Relaxed structures: GaB4P5

In GaB4P5, one B atom in 12 (site 2 of 4) was replaced by Be, Si or Zn. All runs used one cell of 30 atoms, in which the atoms and the lattice relaxed.

Be substituting for B (site 2 of 4) in GaB4P5 (Cm), 1 in 12, relaxed in PBEsol (VASP):
30
Lattice="5.5381 -4.9157 0.0295 5.5381 4.9157 0.0295 -3.9898 0 7.2104" pbc="T T T"
P 6.168 0.002 1.44
P 6.168 3.275 1.44
P 6.097 -3.277 1.475
B 2.578 -1.653 1.512
B 8.116 0.015 1.541
Be 2.606 1.639 1.482
P 3.088 -3.277 2.53
P 3.147 -0.061 2.556
P 3.147 3.338 2.556
B 5.007 -3.277 3.066
B 5.072 -0.021 3.056
B 5.072 3.298 3.056
P 0.06 -0.002 4.031
P 5.598 -1.637 4.06
P 5.573 1.639 4.072
B 2.033 -3.277 4.215
B 2.066 -0.009 4.228
B 2.066 3.286 4.228
P 2.604 -1.645 5.195
P 8.142 0.007 5.225
P 2.629 1.639 5.184
B 4.501 -1.632 5.714
B -1.038 -0.006 5.684
B 4.503 1.639 5.762
P -0.726 1.639 6.716
P -0.736 -1.627 6.82
P 4.802 -0.012 6.849
Ga 1.506 -1.656 7.209
Ga 7.044 0.017 7.238
Ga 1.498 1.639 7.182

Si substituting for B (site 2 of 4) in GaB4P5 (Cm), 1 in 12, relaxed in PBEsol (VASP):
30
Lattice="5.5303 -5.015 0.0149 5.5303 5.015 0.0149 -4.0031 0 7.2167" pbc="T T T"
P 5.904 -3.343 1.384
P 6.144 -0.003 1.404
P 6.144 3.347 1.404
B 2.569 -1.711 1.495
B 8.099 0.04 1.51
Si 2.553 1.672 1.47
P 3.065 -3.343 2.527
P 3.153 -0.157 2.593
P 3.153 3.501 2.593
B 5.085 -0.012 3.049
B 5.085 3.355 3.049
B 4.99 -3.343 3.084
P 5.576 -1.666 4.038
P 0.046 -0.006 4.023
P 5.553 1.672 4.056
B 2.022 -3.343 4.217
B 2.05 -0.012 4.245
B 2.05 3.355 4.245
P 2.582 -1.687 5.187
P 8.112 0.015 5.202
P 2.612 1.672 5.173
B 4.481 -1.641 5.697
B -1.049 -0.031 5.682
B 4.493 1.672 5.748
P -0.663 1.672 6.62
P -0.752 -1.668 6.815
P 4.778 -0.004 6.83
Ga 1.493 -1.627 7.198
Ga 7.023 -0.044 7.213
Ga 1.562 1.672 7.217

Zn substituting for B (site 2 of 4) in GaB4P5 (Cm), 1 in 12, relaxed in PBEsol (VASP):
30
Lattice="5.5681 -4.9544 0.0269 5.5681 4.9544 0.0269 -4.015 0 7.2656" pbc="T T T"
P 6.201 0.002 1.444
P 6.201 3.301 1.444
P 5.985 -3.303 1.461
B 2.586 -1.682 1.526
Zn 2.631 1.651 1.473
B 8.154 0.031 1.553
P 3.077 -3.303 2.562
P 3.195 -0.155 2.639
P 3.195 3.458 2.639
B 5 -3.303 3.105
B 5.122 -0.03 3.081
B 5.122 3.333 3.081
P 5.64 -1.647 4.078
P 0.072 -0.005 4.051
P 5.599 1.651 4.102
B 2.024 -3.303 4.253
B 2.083 -0.017 4.285
B 2.083 3.32 4.285
P 2.607 -1.669 5.248
P 2.665 1.651 5.222
P 8.175 0.018 5.275
B 4.52 -1.634 5.719
B -1.048 -0.018 5.692
B 4.539 1.651 5.802
P -0.664 1.651 6.638
P -0.75 -1.631 6.864
P 4.818 -0.021 6.89
Ga 1.537 1.651 7.229
Ga 1.494 -1.646 7.262
Ga 7.062 -0.006 7.289
